Relaxed structures: Co2NiSi6

The amount of As in Co2NiSi6 was varied, by putting it in place of one Si atom (next to 4 Co) in cells of 36 and 9 atoms. In each cell the atoms and the lattice relaxed.

As substituting for Si (next to 4 Co) in Co2NiSi6 (P-3m1), 4.17% As, relaxed in PBEsol (VASP):
{"group": "P3m1", "cell": {"a": 7.545, "c": 9.261}, "sites": [["As", "1a", 0, 0, 0.9185], ["Co", "1a", 0, 0, 0.1677], ["Co", "1b", "1/3", "2/3", 0.8323], ["Co", "3d", 0.0004, 0.5002, 0.1684], ["Co", "3d", 0.3339, 0.1669, 0.8323], ["Ni", "1c", "2/3", "1/3", 0.5016], ["Ni", "3d", 0.1665, 0.333, 0.4986], ["Si", "1a", 0, 0, 0.4118], ["Si", "1b", "1/3", "2/3", 0.0819], ["Si", "1b", "1/3", "2/3", 0.5853], ["Si", "1c", "2/3", "1/3", 0.2476], ["Si", "1c", "2/3", "1/3", 0.7561], ["Si", "3d", 0.0005, 0.5002, 0.9187], ["Si", "3d", 0.1666, 0.3333, 0.2445], ["Si", "3d", 0.1696, 0.3392, 0.7511], ["Si", "3d", 0.3329, 0.1664, 0.5872], ["Si", "3d", 0.3403, 0.1701, 0.0853], ["Si", "3d", 0.5002, 0.0004, 0.4129]]}

As substituting for Si (next to 4 Co) in Co2NiSi6 (P-3m1), 16.7% As, relaxed in PBEsol (VASP):
9
Lattice="3.8045 0 0 -1.9022 3.2948 0 0 0 9.3619" pbc="T T T"
Si 0 2.197 0.898
Co 1.902 1.098 1.594
Si 0 0 2.309
Si 1.902 1.098 3.862
Ni 0 0 4.652
Si 0 2.197 5.47
Si 0 0 6.962
Co 0 2.197 7.773
As 1.902 1.098 8.608
